Crystal record: Ba5Sb2P2 (Cc)

Ba5Sb2P2 was built from Ba5P4 (Cmce) by replacing 50% of the P by Sb in an ordered pattern.

The geometry is from r2SCAN (our DFT code, 500 eV cutoff) under symmetry constraints. Single-point runs followed with the hybrid HSE06 (our DFT code). Values from PBEsol (our DFT code) follow a separate relaxation.

Computing times, on virtual CPUs of a shared Intel Xeon server
Method | k-points | One run
r2SCAN (our DFT code) | 3×3×3 | 2.3 min on 2 CPUs
PBEsol (our DFT code) | 3×3×3 | 2.4 min on 1 CPU
MS-PBEl (VASP) | 3×3×3 | not given
r2SCAN+rVV10 (our DFT code) | 3×3×3 | 72 s on 2 CPUs
HSE06 (our DFT code) | 2×2×2 | 87 s on 2 CPUs
DD-RSH-CAM (our DFT code) | 2×2×2 | 2.4 min on 2 CPUs
One run is the wall time to compute the 18-atom cell from scratch, at fixed geometry with those k-points, plus any analysis of its bands, orbitals and charges, which differs between methods. One run of DD-RSH-CAM (our DFT code) leaves out the run for its permittivity.

Spin-orbit coupling is left out of the properties listed below, though the crystal holds Sb. The formation energy's elemental references include orthorhombic P.

The crystal is monoclinic (Cc). Its primitive cell in extended XYZ format, in Å:
18
Lattice="4.3778 8.6532 0.0529 -4.3778 8.6532 0.0529 0 0.054 8.8275" pbc="T T T"
Sb -0.008 3.47 0.042
Sb 0.008 12.15 4.508
Sb -3.438 8.618 3.51
Sb -0.94 8.645 7.924
P -0.027 13.942 0.098
P 0.027 5.316 4.459
P 3.486 8.623 5.372
P 0.892 8.596 0.958
Ba 4.172 8.629 8.79
Ba 0.206 8.602 4.376
Ba -1.321 2.646 3.16
Ba -2.774 6.165 6.005
Ba 1.617 6.157 7.296
Ba -1.366 11.193 1.46
Ba -3.012 11.22 5.874
Ba 2.761 6.13 2.883
Ba -1.604 6.138 1.591
Ba 1.321 11.326 7.626

Property | Method and value
Band gap (eV) | r2SCAN gives 0.90, HSE06 gives 1.21, PBEsol gives 0.60
Formation energy (eV/atom) | r2SCAN gives −1.260, PBEsol gives −1.056
Volume per atom (Å³) | r2SCAN gives 37.15, PBEsol gives 35.26
Harmonic-mean hole mass (m_e) | r2SCAN gives 0.68

In r2SCAN the gap is indirect; the valence edge is mainly P p and Sb p; the conduction edge is mainly Ba d, P p and Sb p.

At 0 K, r2SCAN finds no imaginary vibration at the zone centre. Its r2SCAN energy of mixing from Ba5P4 and Ba5Sb4 in the Cmce structure is +32 meV/atom.